Computed properties of SbRhF6 (R-3)

This crystal was built from BiRhF6 (R-3) by replacing Bi by Sb.

How was it computed?
The geometry is from PBEsol (VASP, 520 eV cutoff) under symmetry constraints. Single-point runs followed with the hybrid HSE06 (our DFT code) and the hybrid HISS (our DFT code). Values from the machine-learned potential SevenNet-0 follow a separate relaxation.

Computing times, on virtual CPUs of a shared AMD EPYC server
Method | k-points | One run
PBEsol (VASP) | 6×6×6 | not given
HSE06 (our DFT code) | 3×3×3 | 26 s on 1 CPU
HISS (our DFT code) | 3×3×3 | 26 s on 1 CPU
RPA@r2SCAN (VASP) | n/a | not given
SevenNet-0 | n/a | under 1 s on 1 CPU
One run is the wall time to compute the 8-atom cell from scratch, at fixed geometry with those k-points, plus any analysis of its bands, orbitals and charges, which differs between methods. The RPA's time for a cell covers about twenty starts of its program, on the primitive cell and several k-meshes, which count as one run.

Spin-orbit coupling is left out of the properties listed below, though the crystal holds Sb. HISS is a doubly range-separated hybrid on PBE, with exact exchange only at middle range.

What does the calculation predict?
Band gap (eV): PBEsol gives 1.21, HSE06 gives 3.31, HISS gives 4.02
Formation energy (eV/atom): PBEsol gives −1.891, SevenNet-0 gives −1.885
Volume per atom (Å³): PBEsol gives 14.80, SevenNet-0 gives 14.87
Mean static permittivity: PBEsol gives 12.4
Bulk modulus (GPa): PBEsol gives 16, SevenNet-0 gives 22
Harmonic-mean electron mass (m_e): PBEsol gives 0.835

In PBEsol the gap is indirect; the valence edge is mainly Rh d and F p; the conduction edge is mainly Rh d.

What is known of its stability?
At 0 K, PBEsol finds no imaginary vibration at the zone centre, though SevenNet-0 finds it unstable, with imaginary vibration in a supercell of 64 atoms (down to 87i cm⁻¹). The RPA's numerical error is about 5 meV per atom in a crystal with a clear gap and 15 in one without, or at times three times that, so it doesn't resolve smaller differences. In RPA@r2SCAN (VASP), at the PBEsol geometry and so with some strain energy, this crystal's formation energy from the elements is −1.883 eV/atom.

Where are the atoms?
The crystal is trigonal (R-3). Its primitive cell in fractional coordinates:
a, b, c = 5.724, 5.724, 5.724 Å; α, β, γ = 55.39°, 55.39°, 55.39°
F 0.7335 0.1303 0.3962
F 0.2665 0.8697 0.6038
F 0.1303 0.3962 0.7335
F 0.8697 0.6038 0.2665
F 0.3962 0.7335 0.1303
F 0.6038 0.2665 0.8697
Rh 0.5 0.5 0.5
Sb 0 0 0

Sb has 6 F at 2.17 Å; Rh has 6 F at 1.98 Å.